Crystal record: HfTi6Sn4 (R-3m)

The starting structure is a calculated one from the Open Quantum Materials Database.

r2SCAN: meta-GGA DFT (our DFT code), gave the structure
HSE06: hybrid DFT (our DFT code), at the r2SCAN geometry
PBEsol: plane-wave DFT (our DFT code), relaxed for itself

Computing times, on virtual CPUs of a shared Intel Xeon server
Method | k-points | One run
r2SCAN (our DFT code) | 6×6×6 | 2 min on 1 CPU
r2SCAN (VASP) | 6×6×6 | not given
PBEsol (our DFT code) | 6×6×6 | 95 s on 1 CPU
HSE06 (our DFT code) | 6×6×6 | 1.8 min on 8 CPUs
HISS (our DFT code) | 6×6×6 | 1.9 min on 8 CPUs
PBEsol+DMFT (w2dynamics) | 8×8×8 | not given
One run is the wall time to compute the 11-atom cell from scratch, at fixed geometry with those k-points, plus any analysis of its bands, orbitals and charges, which differs between methods. DMFT's k-points and times are for primitive cells, which can have fewer atoms, and one run covers its bands and all the iterations of its loop.

HSE06 tends to make a metal's bands too wide and its moments too large, so a GGA is often nearer to measurement. The density of states is a broadened average over interpolated bands, and can be 20% or more from the value at the Fermi level itself.

Property | Method and value
Formation energy (eV/atom) | r2SCAN gives −0.391, PBEsol gives −0.428
Volume per atom (Å³) | r2SCAN gives 19.13, PBEsol gives 18.62
Bulk modulus (GPa) | PBEsol gives 120
Density of states within 0.4 eV of E_F (states/eV per atom) | r2SCAN gives 0.96, HSE06 gives 0.71, PBEsol gives 1.02
Shear modulus (GPa) | PBEsol gives 43
Debye temperature from elasticity (K) | PBEsol gives 299

It has no band gap in r2SCAN, and the states at the Fermi level are mainly Ti d. It has none in HSE06 or HISS either. Dynamical mean-field theory (PBEsol+DMFT in w2dynamics; U = 3.7 eV and J = 0.57 eV on Ti d) describes the paramagnet at 600 K. Such results depend on U and J. The paramagnet is a Fermi liquid. It has a mass enhancement of 1.3 and no large unscreened d moment.

At 0 K, PBEsol finds no imaginary vibration at the zone centre.

The crystal is trigonal (R-3m). Its primitive cell in fractional coordinates:
a, b, c = 5.693, 5.693, 8.184 Å; α, β, γ = 110.35°, 90°, 120°
Ti 0.8858 0.2834 0.6811
Ti 0.1142 0.7166 0.3189
Ti 0.3977 0.7953 0.6811
Ti 0.6023 0.2047 0.3189
Ti 0.3977 0.2834 0.6811
Ti 0.6023 0.7166 0.3189
Sn 0.8751 0.7501 0.6252
Sn 0.1249 0.2499 0.3748
Sn 0.6678 0.3356 0.0035
Sn 0.3322 0.6644 0.9965
Hf 0 0 0